Relaxed structures: CaSc2O4

In CaSc2O4, one O atom in 16 was replaced by H or P. All runs used one cell of 28 atoms, in which the atoms and the lattice relaxed.

CaSc2O4 (I41/amd), relaxed in r2SCAN (VASP):
{"group": "I4_1/amd", "origin": 2, "cell": {"a": 6.434, "c": 9.096}, "sites": [["Ca", "4a", 0, 0.25, 0.875], ["O", "16h", 0, 0.0326, 0.2662], ["Sc", "8d", 0, 0, 0.5]]}

H substituting for O in CaSc2O4 (I41/amd), 1 in 16, relaxed in r2SCAN (VASP):
28
Lattice="0 4.5739 -4.5739 -0.0293 4.5405 4.5405 9.1017 -0.0294 -0.0294" pbc="T T T"
Sc 7.957 3.415 -3.351
O 5.857 3.268 -3.306
O 5.857 1.268 -1.306
O 7.821 3.289 -1.285
O 1.259 5.841 -1.334
Sc 7.957 1.222 -1.159
Sc 5.651 3.41 -1.164
Sc 3.401 5.672 -1.182
O 3.543 3.544 -1.03
O 5.533 5.539 -1.042
Ca 4.574 -0.006 -0.006
Ca 0.011 4.607 0.033
O 8.087 0.945 0.945
O 0.926 8.089 0.919
O 5.533 3.532 0.965
O 3.532 5.526 0.952
Sc 1.133 1.119 1.119
Sc 3.401 3.392 1.098
Sc 5.663 5.674 1.1
O 3.255 1.261 1.261
O 1.259 3.239 1.267
O 7.79 5.832 1.258
Ca 6.793 2.225 2.225
Ca 2.224 6.804 2.23
O 3.26 3.248 3.248
Sc 1.215 3.389 3.389
H 8.073 3.529 3.529
O 0.926 5.493 3.516

H substituting for O in CaSc2O4 (I41/amd), 1 in 16, relaxed in PBEsol (GPAW):
28
Lattice="0 4.5381 -4.5381 -0.0291 4.5059 4.5059 9.0303 -0.0292 -0.0292" pbc="T T T"
Sc 7.893 3.388 -3.323
O 7.76 3.263 -1.275
O 1.247 5.798 -1.322
Sc 5.605 3.382 -1.156
Sc 3.374 5.627 -1.173
Sc 7.893 1.215 -1.15
O 3.513 3.515 -1.023
O 5.491 5.495 -1.035
Ca 4.538 -0.006 -0.006
Ca 0.01 4.57 0.032
O 8.021 0.938 0.938
O 3.506 5.483 0.945
O 0.918 8.027 0.914
O 5.491 3.503 0.957
Sc 1.123 1.11 1.11
Sc 3.374 3.365 1.089
Sc 5.619 5.629 1.091
O 7.733 5.787 1.249
O 5.781 7.748 1.224
O 3.228 1.25 1.25
O 1.247 3.216 1.26
Ca 6.741 2.212 2.212
Ca 2.206 6.749 2.211
O 3.237 3.223 3.223
O 5.781 5.762 3.21
Sc 1.209 3.364 3.364
H 8.015 3.508 3.508
O 0.918 5.452 3.489

P substituting for O in CaSc2O4 (I41/amd), 1 in 16, spin-polarized, relaxed in r2SCAN (VASP):
28
Lattice="0 4.5943 -4.5943 0.0048 4.5906 4.5906 9.1763 0.0047 0.0047" pbc="T T T"
Sc 8.08 3.513 -3.298
O 5.918 3.49 -3.124
Ca 2.316 2.35 -2.245
O 1.374 5.837 -1.334
O 7.943 3.39 -1.205
Sc 8.08 1.296 -1.082
O 5.918 1.47 -1.105
Sc 5.741 3.536 -1.058
Sc 3.448 5.728 -1.13
O 3.614 3.63 -0.964
O 5.552 5.647 -0.871
Ca 0.009 4.701 0.107
O 8.273 0.969 0.969
O 1.033 8.168 0.961
Sc 1.201 1.141 1.141
Sc 3.448 3.464 1.134
O 5.552 3.724 1.053
O 3.599 5.646 1.052
O 1.374 3.261 1.242
Sc 5.741 5.802 1.208
O 3.501 1.286 1.286
O 7.86 5.994 1.4
Ca 6.271 1.719 1.719
O 3.3 3.254 3.254
P 7.788 3.277 3.277
Sc 1.238 3.425 3.425
O 1.033 5.555 3.574
Ca 4.734 4.411 4.411

P substituting for O in CaSc2O4 (I41/amd), 1 in 16, spin-polarized, relaxed in PBEsol (GPAW):
28
Lattice="0 4.5644 -4.5644 0.0188 4.5369 4.5369 9.1298 0.0187 0.0187" pbc="T T T"
Sc 8.046 3.485 -3.268
O 5.897 3.468 -3.115
Ca 2.3 2.339 -2.225
O 1.374 5.797 -1.325
O 7.899 3.37 -1.194
Sc 8.046 1.296 -1.079
O 5.897 1.45 -1.096
Sc 5.713 3.508 -1.056
Sc 3.435 5.684 -1.128
O 3.603 3.599 -0.965
O 5.526 5.6 -0.875
Ca 9.138 4.675 0.111
O 1.046 8.107 0.946
O 8.221 0.971 0.971
O 5.526 3.689 1.036
O 3.595 5.599 1.034
Sc 1.187 1.141 1.141
Sc 3.435 3.436 1.12
O 1.374 3.239 1.233
Sc 5.729 5.749 1.185
O 3.48 1.278 1.278
O 7.831 5.94 1.376
Ca 6.242 1.714 1.714
O 3.294 3.224 3.224
P 7.793 3.243 3.243
Sc 1.251 3.403 3.403
O 1.046 5.511 3.542
Ca 4.705 4.377 4.377
